Relaxed structures: La6NbO12

The amount of Se in La6NbO12 was varied, by putting it in place of one O atom (next to 4 La) in cells of 38 and 19 atoms. In each cell the atoms and the lattice relaxed.

La6NbO12 (R-3), relaxed in r2SCAN+SOC:
{"group": "R-3", "cell": {"a": 10.328, "c": 9.918}, "sites": [["La", "18f", 0.0521, 0.2598, 0.6529], ["Nb", "3a", 0, 0, 0], ["O", "18f", 0.0389, 0.2276, 0.4044], ["O", "18f", 0.0409, 0.1838, 0.8936]]}

La6NbO12 (R-3), relaxed in HSE06:
{"group": "R-3", "cell": {"a": 10.298, "c": 9.893}, "sites": [["La", "18f", 0.0518, 0.2599, 0.6525], ["Nb", "3a", 0, 0, 0], ["O", "18f", 0.0389, 0.2278, 0.4048], ["O", "18f", 0.0402, 0.1832, 0.8938]]}

La6NbO12 (R-3), relaxed in HSEsol+SOC:
{"group": "R-3", "cell": {"a": 10.214, "c": 9.817}, "sites": [["La", "18f", 0.0524, 0.2604, 0.6526], ["Nb", "3a", 0, 0, 0], ["O", "18f", 0.0397, 0.2281, 0.4052], ["O", "18f", 0.041, 0.1842, 0.8939]]}

Se substituting for O (next to 4 La) in La6NbO12 (R-3), 8.33% Se, relaxed in r2SCAN (doubtful: the result may have an error that comes from the set-up or the analysis):
19
Lattice="5.6489 3.4968 3.4262 -5.2183 2.8186 3.3641 -0.3687 -6.0657 3.1741" pbc="T T T"
O 0.479 -1.247 1.192
Nb -0.032 -5.603 3.461
La -3.016 0.257 3.488
Se -0.354 1.281 3.458
La 2.396 2.267 3.462
La 0.701 -1.693 3.596
O -1.676 -1.864 3.994
O 1.04 -4.253 4.186
O 2.424 -0.043 4.159
O 3.949 3.92 4.5
O 4.703 -1.144 5.508
O -1.147 4.119 5.563
O -3.85 -3.42 5.66
O -2.441 0.332 5.894
O 1.501 2.072 5.886
O 0.749 -1.696 6.023
La -1.755 -1.85 6.407
La -0.849 2.032 6.499
La 2.586 -0.103 6.552

Se substituting for O (next to 4 La) in La6NbO12 (R-3), 8.33% Se, relaxed in PBEsol (doubtful: the result may have an error that comes from the set-up or the analysis):
19
Lattice="5.6056 3.4779 3.3846 -5.1638 2.7824 3.321 -0.3773 -6.0206 3.1417" pbc="T T T"
O 0.467 -1.244 1.183
La -2.988 0.248 3.44
Se -0.342 1.254 3.368
La 2.375 2.25 3.421
Nb -0.039 -5.541 3.461
La 0.693 -1.682 3.556
O -1.673 -1.849 3.942
O 1.065 -4.183 4.144
O 2.392 -0.053 4.106
O 3.906 3.893 4.465
O 4.652 -1.12 5.46
O -1.123 4.055 5.5
O -3.804 -3.392 5.613
O -2.411 0.325 5.804
O 1.492 2.046 5.797
O 0.735 -1.686 5.963
La -1.757 -1.853 6.332
La -0.832 1.989 6.414
La 2.558 -0.102 6.476

Se substituting for O (next to 4 La) in La6NbO12 (R-3), 8.33% Se, relaxed in r2SCAN+SOC (doubtful: the result may have an error that comes from the set-up or the analysis):
19
Lattice="5.651 3.4973 3.4358 -5.214 2.8195 3.3627 -0.3654 -6.062 3.1726" pbc="T T T"
O 0.478 -1.248 1.194
Nb -0.033 -5.601 3.458
La -3.012 0.26 3.486
Se -0.35 1.284 3.474
La 2.4 2.269 3.469
La 0.705 -1.692 3.598
O -1.671 -1.861 3.995
O 1.037 -4.254 4.192
O 2.428 -0.041 4.165
O 3.951 3.918 4.498
O 4.714 -1.132 5.513
O -1.141 4.123 5.565
O -3.844 -3.418 5.657
O -2.434 0.335 5.897
O 1.51 2.075 5.894
O 0.753 -1.693 6.025
La -1.75 -1.847 6.407
La -0.841 2.036 6.505
La 2.593 -0.1 6.558

Se substituting for O (next to 4 La) in La6NbO12 (R-3), 8.33% Se, relaxed in HSE06 (doubtful: the result may have an error that comes from the set-up or the analysis):
19
Lattice="5.6377 3.4997 3.3978 -5.2115 2.8078 3.3557 -0.3815 -6.0673 3.1664" pbc="T T T"
O 0.489 -1.23 1.188
Nb -0.03 -5.601 3.448
Se -0.368 1.272 3.366
La -3.024 0.247 3.487
La 2.384 2.264 3.457
La 0.702 -1.68 3.593
O -1.673 -1.87 3.982
O 1.025 -4.235 4.136
O 2.411 -0.038 4.15
O 3.948 3.931 4.509
O 4.661 -1.202 5.471
O -1.181 4.092 5.54
O -3.848 -3.425 5.657
O -2.436 0.328 5.869
O 1.478 2.068 5.864
O 0.748 -1.704 6.007
La -1.766 -1.848 6.384
La 2.578 -0.104 6.523
La -0.866 2.021 6.46

Se substituting for O (next to 4 La) in La6NbO12 (R-3), 8.33% Se, relaxed in HSEsol+SOC (doubtful: the result may have an error that comes from the set-up or the analysis):
19
Lattice="5.5868 3.4723 3.3634 -5.1636 2.7832 3.323 -0.3801 -6.0155 3.1334" pbc="T T T"
O 0.472 -1.226 1.176
Se -0.36 1.252 3.316
Nb -0.036 -5.539 3.441
La -3.004 0.247 3.441
La 2.365 2.245 3.418
La 0.688 -1.682 3.55
O -1.672 -1.845 3.935
O 1.052 -4.187 4.112
O 2.378 -0.052 4.096
O 3.908 3.898 4.465
O 4.629 -1.144 5.436
O -1.141 4.055 5.496
O -3.812 -3.386 5.61
O -2.418 0.327 5.793
O 1.466 2.039 5.781
O 0.727 -1.692 5.953
La -1.762 -1.84 6.32
La -0.851 1.991 6.397
La 2.542 -0.101 6.455
